ZrNb3Si2 (Fmm2)

ZrNb3Si2 was built from ZrTa3Si2 (Fmm2) by replacing Ta by Nb.

We optimised the atoms and lattice with plane-wave r2SCAN in VASP, keeping the symmetry. For comparison we relaxed it with PBEsol (VASP), the machine-learned potential MACE-MPA-0 and SOGGA11 (VASP).

Computing times, on virtual CPUs of a shared Intel Xeon server
Method | k-points | One run
r2SCAN (VASP) | 10×10×10 | 6.3 min on 2 CPUs
PBEsol (VASP) | 10×10×10 | 5.1 min on 1 CPU
SOGGA11 (VASP) | 10×10×10 | 4.8 min on 1 CPU
SCAN (VASP) | 10×10×10 | 7.5 min on 2 CPUs
MACE-MPA-0 | n/a | under 1 s on 1 CPU
One run is the wall time to compute the 6-atom cell from scratch, at fixed geometry with those k-points, plus any analysis of its bands, orbitals and charges, which differs between methods.

SOGGA11 is a GGA of the Minnesota family, which keeps the gradient expansion to second order and was otherwise fitted to molecules. The density of states is a broadened average over interpolated bands, and can be 20% or more from the value at the Fermi level itself.

The crystal is orthorhombic, Fmm2 (No. 42), with a = 5.155 Å, b = 8.966 Å, c = 8.793 Å. Its sites are Si 8b (1/4, 1/4, 0.406); Zr 4a (0, 0, 0.002); Nb 4a (0, 0, 0.326), 8c (0, 0.339, 0.157).

Property | r2SCAN | PBEsol | MACE-MPA-0 | SOGGA11
Formation energy (eV/atom) | −0.668 | −0.676 | −0.650 | −0.545
Volume per atom (Å³) | 16.93 | 16.58 | 17.06 | 17.12
Bulk modulus (GPa) | n/a | n/a | 195 | n/a
Density of states at E_F (states/eV per atom) | 0.63 | 0.67 | n/a | 0.69

It has no band gap in r2SCAN, and the states at the Fermi level are mainly Nb d.

At 0 K, MACE-MPA-0 finds no imaginary vibration in a supercell of 48 atoms.